HfNbS2Te2 (P3m1)

HfNbS2Te2 was modelled from MoReS2Te2 (P3m1; itself made from MoS2 by substitution) by replacing Re by Nb, then replacing Mo by Hf.

How was it computed?
The geometry is from rVV10 (420 eV cutoff) under symmetry constraints. Values from r2SCAN+rVV10 follow a separate relaxation.

Computing times, on virtual CPUs of a shared Intel Xeon (Granite Rapids) server
Method | k-points | One run
rVV10 | 12×12×3 | 3.3 min on 1 CPU
r2SCAN+rVV10 | 12×12×3 | 1.8 min on 1 CPU
One run is the wall time to compute the 6-atom cell from scratch, at fixed geometry with those k-points, plus any analysis of its bands, orbitals and charges, which differs between methods.

The density of states is a broadened average over interpolated bands, and can be 20% or more from the value at the Fermi level itself. The formation energy's elemental references include the S8 molecule. The geometry comes from the rVV10 functional, which tends to make lattice constants too large, by up to about 3%.

Where are the atoms?
data_HfNbS2Te2
_symmetry_space_group_name_H-M 'P3m1'
_symmetry_Int_Tables_number 156
_cell_length_a 3.644
_cell_length_b 3.644
_cell_length_c 13.301
_cell_angle_alpha 90
_cell_angle_beta 90
_cell_angle_gamma 120
loop_
_atom_site_label
_atom_site_fract_x
_atom_site_fract_y
_atom_site_fract_z
S1 0.3333 0.6667 0.3683
S2 0 0 0.8736
Hf1 0.3333 0.6667 0.7653
Te1 0 0 0.6111
Te2 0.3333 0.6667 0.1175
Nb1 0 0 0.2643

What does the calculation predict?
Formation energy (eV/atom): rVV10 gives −0.887
Volume per atom (Å³): rVV10 gives 25.49, r2SCAN+rVV10 gives 24.99
Density of states at E_F (states/eV per atom): rVV10 gives 0.84, r2SCAN+rVV10 gives 0.69

It has no band gap in rVV10, and the states at the Fermi level are mainly Nb d and Hf d.